Crystal record: Pb2SnZr3O9 (P4/mmm)

Pb2SnZr3O9 was derived from Pb2SnTi3O9 (P4/mmm; itself made from PbTiO3 by substitution) by replacing Ti by Zr.

How was it computed?
PBE: plane-wave DFT (VASP), gave the structure
MACE-MPA-0: machine-learned potential, relaxed for itself

Computing times, on virtual CPUs of a shared server
Method | k-points | One run
PBE (VASP) | 8×8×3 | 3.8 min on 4 CPUs
MACE-MPA-0 | n/a | under 1 s on 1 CPU
One run is the wall time to compute the 15-atom cell from scratch, at fixed geometry with those k-points, plus any analysis of its bands, orbitals and charges, which differs between methods.

A machine-learned potential finds that this structure, once disturbed, distorts and gains at least 81 meV per atom. Spin-orbit coupling is left out of the properties listed below, though the crystal holds Pb.

Where are the atoms?
The crystal is tetragonal (P4/mmm). Its primitive cell in POSCAR format:
Pb2SnZr3O9
1.0
4.1827 0 0
0 4.1827 0
0 0 12.5479
O Zr Sn Pb
9 3 1 2
Direct
0.5 0 0
0.5 0.5 0.833
0 0.5 0
0.5 0 0.3343
0.5 0.5 0.167
0 0.5 0.3343
0.5 0 0.6657
0.5 0.5 0.5
0 0.5 0.6657
0.5 0.5 0
0.5 0.5 0.3341
0.5 0.5 0.6659
0 0 0.5
0 0 0.833
0 0 0.167

Zr has 6 O at 2.08 to 2.10 Å.

What does the calculation predict?
Property | PBE | MACE-MPA-0
Band gap (eV) | 2.16 | n/a
Formation energy (eV/atom) | −2.421 | −2.498
Volume per atom (Å³) | 14.64 | 14.82

In PBE the gap is direct; the valence edge is mainly O p; the conduction edge is mainly Pb p and Sn p.

What is known of its stability?
At 0 K, MACE-MPA-0 finds it unstable, with imaginary vibration at the zone centre (down to 165i cm⁻¹).